Crystal record: NiPd3In2 (P-3m1)

NiPd3In2 was modelled from NiCu3In2 (P-3m1; itself made from Cu2In by substitution) by replacing Cu by Pd.

Structure relaxed by r2SCAN in a DFT program. Relaxed separately: the hybrid HSE06, the machine-learned potential PET-OMat-S and the hybrid HISS.

Computing times, on virtual CPUs of a shared AMD EPYC server
Method | k-points | One run
r2SCAN | 10×10×7 | 50 s on 1 CPU
r2SCAN (second run) | 10×10×7 | 24 s on 1 CPU
HISS | 8×8×6 | 40 s on 6 CPUs
HSE06 | 8×8×6 | 38 s on 6 CPUs
PET-OMat-S | n/a | under 1 s on 1 CPU
One run is the wall time to compute the 6-atom cell from scratch, at fixed geometry with those k-points, plus any analysis of its bands, orbitals and charges, which differs between methods.

A machine-learned potential finds that this structure, once disturbed, distorts and gains at least 27 meV per atom. The properties listed below are for a state with no moment on Ni. HSE06 tends to make a metal's bands too wide and its moments too large, so a GGA is often nearer to measurement. HISS tends to make a metal's bands too wide and its moments too large, so a GGA is often nearer to measurement. HISS is a doubly range-separated hybrid on PBE, with exact exchange only at middle range. The density of states is a broadened average over interpolated bands, and can be 20% or more from the value at the Fermi level itself.

data_NiPd3In2
_symmetry_space_group_name_H-M 'P-3m1'
_symmetry_Int_Tables_number 164
_cell_length_a 4.477
_cell_length_b 4.477
_cell_length_c 5.49
_cell_angle_alpha 90
_cell_angle_beta 90
_cell_angle_gamma 120
loop_
_atom_site_label
_atom_site_fract_x
_atom_site_fract_y
_atom_site_fract_z
Ni1 0 0 0.5
Pd1 0 0 0
Pd2 0.6667 0.3333 0.2008
In1 0.3333 0.6667 0.3033

Property | Method and value
Formation energy (eV/atom) | r2SCAN gives −0.376, HSE06 gives −0.501, PET-OMat-S gives −0.341
Volume per atom (Å³) | r2SCAN gives 15.88, HSE06 gives 15.93, PET-OMat-S gives 16.38, HISS gives 15.78
Density of states at E_F (states/eV per atom) | r2SCAN gives 0.41, HSE06 gives 0.33, HISS gives 0.31
Highest phonon at Γ (cm⁻¹) | r2SCAN gives 194, HSE06 gives 194, PET-OMat-S gives 186, HISS gives 199

It has no band gap in r2SCAN, and the states at the Fermi level are mainly Pd d, Ni d and In p. It has none in HISS or HSE06 either.

At 0 K, r2SCAN finds no imaginary vibration at the zone centre, though PBEsol in a DFT program finds almost no stiffness against one strain.